Relaxed structures: La2SbO2

In La2SbO2, every La atom was replaced by Y, Sm or Er. Each began in the structure of La2SbO2, and the atoms and the lattice relaxed within its symmetry.

La2SbO2 (I4/mmm), relaxed in MS1 (VASP):
{"group": "I4/mmm", "cell": {"a": 4.042, "c": 14.089}, "sites": [["La", "4e", 0, 0, 0.3368], ["O", "4d", 0, 0.5, 0.25], ["Sb", "2a", 0, 0, 0]]}

Y2SbO2 (I4/mmm), relaxed in PBEsol (our DFT code):
{"group": "I4/mmm", "cell": {"a": 3.808, "c": 13.14}, "sites": [["O", "4d", 0, 0.5, 0.25], ["Sb", "2a", 0, 0, 0], ["Y", "4e", 0, 0, 0.3344]]}

Y2SbO2 (I4/mmm), relaxed in MS1 (VASP):
{"group": "I4/mmm", "cell": {"a": 3.845, "c": 13.353}, "sites": [["O", "4d", 0, 0.5, 0.25], ["Sb", "2a", 0, 0, 0], ["Y", "4e", 0, 0, 0.3334]]}

Sm2SbO2 (I4/mmm), spin-polarized, relaxed in r2SCAN (our DFT code):
{"group": "I4/mmm", "cell": {"a": 3.917, "c": 13.909}, "sites": [["O", "4d", 0, 0.5, 0.25], ["Sb", "2a", 0, 0, 0], ["Sm", "4e", 0, 0, 0.334]]}

Sm2SbO2 (I4/mmm), spin-polarized, relaxed in MS1 (VASP):
{"group": "I4/mmm", "cell": {"a": 3.905, "c": 13.934}, "sites": [["O", "4d", 0, 0.5, 0.25], ["Sb", "2a", 0, 0, 0], ["Sm", "4e", 0, 0, 0.3339]]}

Sm2SbO2 (I4/mmm), spin-polarized, relaxed in HSE06 (our DFT code):
{"group": "I4/mmm", "cell": {"a": 3.9, "c": 13.662}, "sites": [["O", "4d", 0, 0.5, 0.25], ["Sb", "2a", 0, 0, 0], ["Sm", "4e", 0, 0, 0.3356]]}

Er2SbO2 (I4/mmm), spin-polarized, relaxed in r2SCAN (our DFT code):
{"group": "I4/mmm", "cell": {"a": 3.814, "c": 13.188}, "sites": [["Er", "4e", 0, 0, 0.3338], ["O", "4d", 0, 0.5, 0.25], ["Sb", "2a", 0, 0, 0]]}

Er2SbO2 (I4/mmm), spin-polarized, relaxed in MS1 (VASP):
{"group": "I4/mmm", "cell": {"a": 3.787, "c": 13.389}, "sites": [["Er", "4e", 0, 0, 0.3346], ["O", "4d", 0, 0.5, 0.25], ["Sb", "2a", 0, 0, 0]]}

Er2SbO2 (I4/mmm), spin-polarized, relaxed in HSE06 (our DFT code):
{"group": "I4/mmm", "cell": {"a": 3.801, "c": 13.301}, "sites": [["Er", "4e", 0, 0, 0.3341], ["O", "4d", 0, 0.5, 0.25], ["Sb", "2a", 0, 0, 0]]}

Er2SbO2 (I4/mmm), held on the lattice of La2SbO2, spin-polarized, relaxed in PBEsol (our DFT code):
{"group": "I4/mmm", "cell": {"a": 4.007, "c": 13.858}, "sites": [["Er", "4e", 0, 0, 0.3232], ["O", "4d", 0, 0.5, 0.25], ["Sb", "2a", 0, 0, 0]]}

Er2SbO2 (I4/mmm), held on the lattice of La2SbO2, spin-polarized, relaxed in r2SCAN (our DFT code):
{"group": "I4/mmm", "cell": {"a": 4.054, "c": 14.046}, "sites": [["Er", "4e", 0, 0, 0.3237], ["O", "4d", 0, 0.5, 0.25], ["Sb", "2a", 0, 0, 0]]}

Er2SbO2 (I4/mmm), held on the lattice of La2SbO2, spin-polarized, relaxed in MS1 (VASP):
{"group": "I4/mmm", "cell": {"a": 4.041, "c": 14.084}, "sites": [["Er", "4e", 0, 0, 0.3226], ["O", "4d", 0, 0.5, 0.25], ["Sb", "2a", 0, 0, 0]]}

Er2SbO2 (I4/mmm), held on the lattice of La2SbO2, spin-polarized, relaxed in HSE06 (our DFT code):
{"group": "I4/mmm", "cell": {"a": 4.038, "c": 14.083}, "sites": [["Er", "4e", 0, 0, 0.3252], ["O", "4d", 0, 0.5, 0.25], ["Sb", "2a", 0, 0, 0]]}
